Relaxed structures: BaMg4Ge2Si

In BaMg4Ge2Si, every Mg atom was replaced by Al, Zn or In. Each began in the structure of BaMg4Ge2Si, and the atoms and the lattice relaxed within its symmetry.

BaAl4Ge2Si (P4/mmm), relaxed in r2SCAN:
{"group": "P4/mmm", "cell": {"a": 4.34, "c": 9.323}, "sites": [["Al", "4i", 0, 0.5, 0.3535], ["Ba", "1a", 0, 0, 0], ["Ge", "2h", 0.5, 0.5, 0.2028], ["Si", "1b", 0, 0, 0.5]]}

BaZn4Ge2Si (P4/mmm), relaxed in r2SCAN:
{"group": "P4/mmm", "cell": {"a": 4.481, "c": 7.819}, "sites": [["Ba", "1a", 0, 0, 0], ["Ge", "2h", 0.5, 0.5, 0.1644], ["Si", "1b", 0, 0, 0.5], ["Zn", "4i", 0, 0.5, 0.3313]]}

BaIn4Ge2Si (P4/mmm), relaxed in r2SCAN:
{"group": "P4/mmm", "cell": {"a": 5.059, "c": 8.249}, "sites": [["Ba", "1a", 0, 0, 0], ["Ge", "2h", 0.5, 0.5, 0.1563], ["In", "4i", 0, 0.5, 0.322], ["Si", "1b", 0, 0, 0.5]]}

BaIn4Ge2Si (P4/mmm), held on the lattice of BaMg4Ge2Si, relaxed in PBEsol:
{"group": "P4/mmm", "cell": {"a": 4.599, "c": 8.649}, "sites": [["Ba", "1a", 0, 0, 0], ["Ge", "2h", 0.5, 0.5, 0.1434], ["In", "4i", 0, 0.5, 0.3253], ["Si", "1b", 0, 0, 0.5]]}

BaIn4Ge2Si (P4/mmm), held on the lattice of BaMg4Ge2Si, relaxed in r2SCAN:
{"group": "P4/mmm", "cell": {"a": 4.622, "c": 8.712}, "sites": [["Ba", "1a", 0, 0, 0], ["Ge", "2h", 0.5, 0.5, 0.144], ["In", "4i", 0, 0.5, 0.3265], ["Si", "1b", 0, 0, 0.5]]}
